Relaxed structures: SiO2

The crystal structure of SiO2 was changed from rutile to I-42d, anatase or fluorite. The composition was held, and the atoms and the lattice relaxed within each structure's symmetry.

SiO2 (P42/mnm), relaxed in revPBE (SIESTA):
{"group": "P4_2/mnm", "cell": {"a": 4.254, "c": 2.709}, "sites": [["O", "4f", 0.1928, 0.8072, 0.5], ["Si", "2a", 0, 0, 0]]}

SiO2 (I-42d), relaxed in AM05 (VASP):
{"group": "I-42d", "cell": {"a": 5.057, "c": 7.371}, "sites": [["O", "8d", 0.0827, 0.25, 0.125], ["Si", "4a", 0, 0, 0]]}

SiO2 (I-42d), relaxed in revPBE (SIESTA):
{"group": "I-42d", "cell": {"a": 4.872, "c": 7.411}, "sites": [["O", "8d", 0.1237, 0.25, 0.125], ["Si", "4a", 0, 0, 0]]}

SiO2 (I41/amd), relaxed in AM05 (VASP):
{"group": "I4_1/amd", "origin": 2, "cell": {"a": 3.501, "c": 8.472}, "sites": [["O", "8e", 0, 0.25, 0.0832], ["Si", "4a", 0, 0.25, 0.875]]}

SiO2 (Fm-3m), unstable to distortion according to a learned potential, relaxed in PBEsol (Quantum ESPRESSO):
{"group": "Fm-3m", "cell": {"a": 4.537}, "sites": [["O", "8c", 0.25, 0.25, 0.25], ["Si", "4a", 0, 0, 0]]}

SiO2 (Fm-3m), unstable to distortion according to a learned potential, relaxed in AM05 (VASP):
{"group": "Fm-3m", "cell": {"a": 4.545}, "sites": [["O", "8c", 0.25, 0.25, 0.25], ["Si", "4a", 0, 0, 0]]}

SiO2 (Fm-3m), unstable to distortion according to a learned potential, relaxed in revPBE (SIESTA):
{"group": "Fm-3m", "cell": {"a": 4.619}, "sites": [["O", "8c", 0.25, 0.25, 0.25], ["Si", "4a", 0, 0, 0]]}
